Relaxed structures: InGa2AsSb2

Films of InGa2AsSb2 were cut with (010) or (100) faces. Each has the bulk's composition, and bare surfaces. Indices refer to the conventional cell of the ordered crystal (Imm2). The in-plane lattice was held at the bulk's, and all atoms relaxed.

InGa2AsSb2 (Imm2), relaxed in HSE06:
{"group": "Imm2", "cell": {"a": 4.338, "b": 12.941, "c": 6.135}, "sites": [["As", "2b", 0, 0.5, 0.771], ["Ga", "4d", 0, 0.34, 0.9901], ["In", "2a", 0, 0, 0.0213], ["Sb", "4d", 0, 0.1724, 0.7388]]}

The (010) surface of InGa2AsSb2 (Imm2), 12.9 Å film, relaxed in HSE06:
12
Lattice="4.338 0 0 0 6.1346 0 0 0 23.8971" pbc="T T F"
Sb 2.169 4.63 6.211
Ga 0 5.826 7.128
In 2.169 3.056 8.589
As 0 1.515 8.75
Ga 0 0.161 10.838
Sb 2.169 4.75 10.886
Sb 0 1.682 13.011
Ga 2.169 3.229 13.059
As 2.169 4.582 15.147
In 0 6.123 15.308
Ga 2.169 2.759 16.769
Sb 0 1.562 17.687

The (010) surface of InGa2AsSb2 (Imm2), 12.9 Å film, relaxed in PBEsol:
12
Lattice="4.3205 0 0 0 6.1075 0 0 0 23.8971" pbc="T T F"
Sb 2.16 4.604 6.231
Ga 0 5.786 7.163
In 2.16 3.048 8.609
As 0 1.511 8.762
Ga 0 0.166 10.839
Sb 2.16 4.735 10.894
Sb 0 1.681 13.004
Ga 2.16 3.219 13.058
As 2.16 4.564 15.135
In 0 6.102 15.288
Ga 2.16 2.732 16.734
Sb 0 1.55 17.666

The (010) surface of InGa2AsSb2 (Imm2), 12.9 Å film, relaxed in r2SCAN:
12
Lattice="4.3352 0 0 0 6.1312 0 0 0 23.8971" pbc="T T F"
Sb 2.168 4.631 6.213
Ga 0 5.82 7.133
In 2.168 3.052 8.595
As 0 1.507 8.749
Ga 0 0.164 10.835
Sb 2.168 4.752 10.893
Sb 0 1.686 13.004
Ga 2.168 3.23 13.062
As 2.168 4.572 15.149
In 0 6.118 15.302
Ga 2.168 2.754 16.765
Sb 0 1.565 17.684

The (010) surface of InGa2AsSb2 (Imm2), 12.9 Å film, relaxed in r2SCAN+D4:
12
Lattice="4.3171 0 0 0 6.1066 0 0 0 23.8971" pbc="T T F"
Sb 2.159 4.608 6.221
Ga 0 5.796 7.146
In 2.159 3.043 8.604
As 0 1.501 8.761
Ga 0 0.164 10.841
Sb 2.159 4.733 10.895
Sb 0 1.68 13.002
Ga 2.159 3.218 13.057
As 2.159 4.555 15.137
In 0 6.097 15.293
Ga 2.159 2.742 16.751
Sb 0 1.555 17.676

The (100) surface of InGa2AsSb2 (Imm2), 8.6 Å film, relaxed in HSE06:
24
Lattice="12.9407 0 0 0 6.1346 0 0 0 19.4807" pbc="T T F"
Sb 4.18 4.7 6.17
Sb 8.76 4.7 6.17
As 0 4.498 6.284
In 6.47 3.27 6.984
Ga 2.038 3.404 7.025
Ga 10.903 3.404 7.025
Ga 4.385 6.03 8.483
Ga 8.556 6.03 8.483
In 0 5.834 8.586
As 6.47 1.246 8.663
Sb 2.223 1.447 8.764
Sb 10.717 1.447 8.764
Sb 4.247 4.515 10.717
Sb 8.694 4.515 10.717
As 0 4.313 10.817
In 6.47 2.767 10.895
Ga 2.085 2.962 10.998
Ga 10.856 2.962 10.998
In 0 0.202 12.497
Ga 4.433 0.337 12.456
Ga 8.508 0.337 12.456
As 6.47 1.431 13.197
Sb 2.29 1.633 13.31
Sb 10.651 1.633 13.31

The (100) surface of InGa2AsSb2 (Imm2), 8.6 Å film, relaxed in PBEsol:
24
Lattice="12.8908 0 0 0 6.1075 0 0 0 19.4807" pbc="T T F"
Sb 4.159 4.685 6.183
Sb 8.732 4.685 6.183
As 0 4.479 6.28
In 6.445 3.273 7.025
Ga 2.026 3.398 7.051
Ga 10.865 3.398 7.051
Ga 4.371 5.996 8.49
Ga 8.52 5.996 8.49
In 0 5.794 8.587
As 6.445 1.23 8.675
Sb 2.217 1.435 8.771
Sb 10.674 1.435 8.771
Sb 4.229 4.489 10.71
Sb 8.662 4.489 10.71
As 0 4.284 10.806
In 6.445 2.741 10.894
Ga 2.075 2.942 10.991
Ga 10.816 2.942 10.991
Ga 4.419 0.345 12.43
Ga 8.471 0.345 12.43
In 0 0.219 12.456
As 6.445 1.425 13.201
Sb 2.287 1.632 13.298
Sb 10.604 1.632 13.298

The (100) surface of InGa2AsSb2 (Imm2), 8.6 Å film, relaxed in r2SCAN:
24
Lattice="12.9304 0 0 0 6.1312 0 0 0 19.4807" pbc="T T F"
Sb 4.171 4.704 6.176
Sb 8.759 4.704 6.176
As 0 4.487 6.285
In 6.465 3.267 6.983
Ga 2.034 3.405 7.022
Ga 10.896 3.405 7.022
Ga 4.384 6.025 8.492
Ga 8.546 6.025 8.492
In 0 5.826 8.589
As 6.465 1.238 8.662
Sb 2.225 1.449 8.756
Sb 10.705 1.449 8.756
Sb 4.24 4.514 10.725
Sb 8.69 4.514 10.725
As 0 4.303 10.819
In 6.465 2.76 10.892
Ga 2.081 2.959 10.989
Ga 10.849 2.959 10.989
In 0 0.202 12.498
Ga 4.431 0.34 12.458
Ga 8.499 0.34 12.458
As 6.465 1.422 13.196
Sb 2.294 1.639 13.304
Sb 10.636 1.639 13.304

The (100) surface of InGa2AsSb2 (Imm2), 8.6 Å film, relaxed in r2SCAN+D4:
24
Lattice="12.8777 0 0 0 6.1066 0 0 0 19.4807" pbc="T T F"
Sb 4.155 4.69 6.176
Sb 8.723 4.69 6.176
As 0 4.471 6.282
In 6.439 3.254 6.989
Ga 2.027 3.391 7.027
Ga 10.851 3.391 7.027
Ga 4.367 5.998 8.492
Ga 8.511 5.998 8.492
In 0 5.8 8.586
As 6.439 1.233 8.669
Sb 2.216 1.442 8.761
Sb 10.661 1.442 8.761
Sb 4.222 4.495 10.72
Sb 8.655 4.495 10.72
As 0 4.286 10.812
In 6.439 2.746 10.895
Ga 2.072 2.944 10.989
Ga 10.806 2.944 10.989
In 0 0.2 12.492
Ga 4.412 0.338 12.454
Ga 8.466 0.338 12.454
As 6.439 1.417 13.199
Sb 2.284 1.637 13.305
Sb 10.594 1.637 13.305
